Relaxed structures: Li3NbO4

In Li3NbO4, one Nb atom in 4 was replaced by Mo or Hf. All runs used one cell of 32 atoms, in which the atoms and the lattice relaxed.

Li3NbO4 (I-43m), relaxed in r2SCAN:
{"group": "I-43m", "cell": {"a": 8.396}, "sites": [["Li", "24g", 0.1063, 0.3789, 0.3789], ["Nb", "8c", 0.1406, 0.1406, 0.1406], ["O", "8c", 0.1135, 0.1135, 0.8865], ["O", "24g", 0.123, 0.123, 0.3628]]}

Mo substituting for Nb in Li3NbO4 (I-43m), 1 in 4, spin-polarized, relaxed in r2SCAN:
{"group": "R3m", "cell": {"a": 11.857, "c": 7.252}, "sites": [["Li", "9b", 0.0898, 0.1796, 0.4272], ["Li", "9b", 0.1721, 0.3442, 0.1021], ["Li", "18c", 0.082, 0.4054, 0.4036], ["Mo", "3a", 0, 0, 0.724], ["Nb", "9b", 0.1879, 0.0939, 0.0935], ["O", "3a", 0, 0, 0.2256], ["O", "9b", 0.0756, 0.1512, 0.9224], ["O", "9b", 0.1576, 0.0788, 0.5935], ["O", "9b", 0.1713, 0.3425, 0.5878], ["O", "18c", 0.0912, 0.4226, 0.9082]]}

Mo substituting for Nb in Li3NbO4 (I-43m), 1 in 4, spin-polarized, relaxed in PBEsol:
{"group": "R3m", "cell": {"a": 11.834, "c": 7.232}, "sites": [["Li", "9b", 0.0894, 0.1789, 0.4271], ["Li", "9b", 0.172, 0.3441, 0.1009], ["Li", "18c", 0.0815, 0.4058, 0.4041], ["Mo", "3a", 0, 0, 0.7254], ["Nb", "9b", 0.1873, 0.0937, 0.0931], ["O", "3a", 0, 0, 0.2258], ["O", "9b", 0.0757, 0.1513, 0.9222], ["O", "9b", 0.1574, 0.0787, 0.5938], ["O", "9b", 0.1712, 0.3424, 0.5875], ["O", "18c", 0.0911, 0.4226, 0.9084]]}

Hf substituting for Nb in Li3NbO4 (I-43m), 1 in 4, spin-polarized, relaxed in r2SCAN:
{"group": "R3m", "cell": {"a": 11.905, "c": 7.332}, "sites": [["Hf", "3a", 0, 0, 0.7288], ["Li", "9b", 0.0899, 0.1798, 0.4268], ["Li", "9b", 0.1713, 0.3426, 0.1002], ["Li", "18c", 0.0811, 0.4018, 0.3992], ["Nb", "9b", 0.1878, 0.0939, 0.0953], ["O", "3a", 0, 0, 0.2278], ["O", "9b", 0.0768, 0.1536, 0.9326], ["O", "9b", 0.1659, 0.0829, 0.5889], ["O", "9b", 0.172, 0.3441, 0.588], ["O", "18c", 0.0918, 0.4221, 0.9089]]}

Hf substituting for Nb in Li3NbO4 (I-43m), 1 in 4, spin-polarized, relaxed in PBEsol:
{"group": "R3m", "cell": {"a": 11.881, "c": 7.323}, "sites": [["Hf", "3a", 0, 0, 0.7283], ["Li", "9b", 0.0892, 0.1785, 0.4272], ["Li", "9b", 0.1713, 0.3426, 0.0994], ["Li", "18c", 0.0815, 0.4026, 0.3992], ["Nb", "9b", 0.1877, 0.0938, 0.0949], ["O", "3a", 0, 0, 0.2271], ["O", "9b", 0.0768, 0.1536, 0.933], ["O", "9b", 0.1658, 0.0829, 0.5888], ["O", "9b", 0.1719, 0.3437, 0.5885], ["O", "18c", 0.0917, 0.4222, 0.9091]]}
